Monoclinic PtCo2Pd5 from first principles

This crystal was derived from FeCo2Ni5 (Pm; itself made from Ni by substitution) by replacing Ni by Pd, then replacing Fe by Pt.

Method
VASP relaxed the cell in PBEsol, with PBE PAW potentials (Co, Pd, Pt), a 500 eV cutoff, Gaussian smearing of 0.1 eV. That geometry also served for r2SCAN (VASP). A copy was also relaxed with the machine-learned potential MACE-MPA-0.

Computing times, on virtual CPUs of a shared server
Method | k-points | One run
PBEsol (VASP) | 7×14×5 | 3.2 min on 8 CPUs
r2SCAN (VASP) | 7×14×5 | 12 min on 16 CPUs
MACE-MPA-0 | n/a | under 1 s on 1 CPU
One run is the wall time to compute the 8-atom cell from scratch, at fixed geometry with those k-points, plus any analysis of its bands, orbitals and charges, which differs between methods.

The density of states is a broadened average over interpolated bands, and can be 20% or more from the value at the Fermi level itself. The spins were started parallel, and another order may lie lower.

Structure
The crystal is monoclinic (Pm). Its primitive cell in extended XYZ format, in Å:
8
Lattice="5.424 0 0.0147 0 2.698 0 0.0197 0 7.5064" pbc="T T T"
Pt 5.393 0 0.07
Co 4.156 1.349 1.934
Co 5.361 0 3.714
Pd 2.807 0 3.67
Pd 4.109 1.349 5.59
Pd 1.352 1.349 5.538
Pd 2.715 0 0.093
Pd 1.287 1.349 1.983

Properties
Property | PBEsol | MACE-MPA-0 | r2SCAN
Spin moment per atom (μB) | 0.72 | n/a | 0.75
Volume per atom (Å³) | 13.73 | 14.50 | n/a
Bulk modulus (GPa) | n/a | 178 | n/a
Density of states at E_F (states/eV per atom) | 1.08 | n/a | 0.84

It has no band gap in PBEsol, and the states at the Fermi level are mainly Pd d and Co d.

Stability
At 0 K, MACE-MPA-0 finds no imaginary vibration in a supercell of 64 atoms.